Relaxed structures: TiSnS4

Biaxial strain was applied to TiSnS4 in the (001) plane. Positive strain is tensile. Indices refer to the conventional cell of the ordered crystal (Imma). The atoms and the rest of the lattice relaxed, so that the only stress is the imposed one.

TiSnS4 (Imma), -1.5% biaxial strain in the (001) plane, relaxed in PBE (VASP):
{"group": "Imma", "cell": {"a": 6.876, "b": 7.324, "c": 10.522}, "sites": [["S", "8h", 0, 0.0155, 0.2513], ["S", "8i", 0.2413, 0.25, 0.4881], ["Sn", "4a", 0, 0, 0], ["Ti", "4c", 0.25, 0.25, 0.25]]}

TiSnS4 (Imma), -3% biaxial strain in the (001) plane, relaxed in PBE (VASP):
{"group": "Imma", "cell": {"a": 6.771, "b": 7.212, "c": 10.657}, "sites": [["S", "8h", 0, 0.0103, 0.2508], ["S", "8i", 0.2365, 0.25, 0.0143], ["Sn", "4b", 0, 0, 0.5], ["Ti", "4c", 0.25, 0.25, 0.25]]}

TiSnS4 (Imma), -4.5% biaxial strain in the (001) plane, relaxed in PBE (VASP):
{"group": "Imma", "cell": {"a": 6.666, "b": 7.101, "c": 10.791}, "sites": [["S", "8h", 0, 0.0048, 0.253], ["S", "8i", 0.2315, 0.25, 0.0171], ["Sn", "4b", 0, 0, 0.5], ["Ti", "4c", 0.25, 0.25, 0.25]]}

TiSnS4 (Imma), -4.5% biaxial strain in the (001) plane, other dimensions held, relaxed in PBE (VASP):
{"group": "Imma", "cell": {"a": 6.666, "b": 7.101, "c": 10.385}, "sites": [["S", "8h", 0, 0.0051, 0.2474], ["S", "8i", 0.2316, 0.25, 0.011], ["Sn", "4b", 0, 0, 0.5], ["Ti", "4c", 0.25, 0.25, 0.25]]}
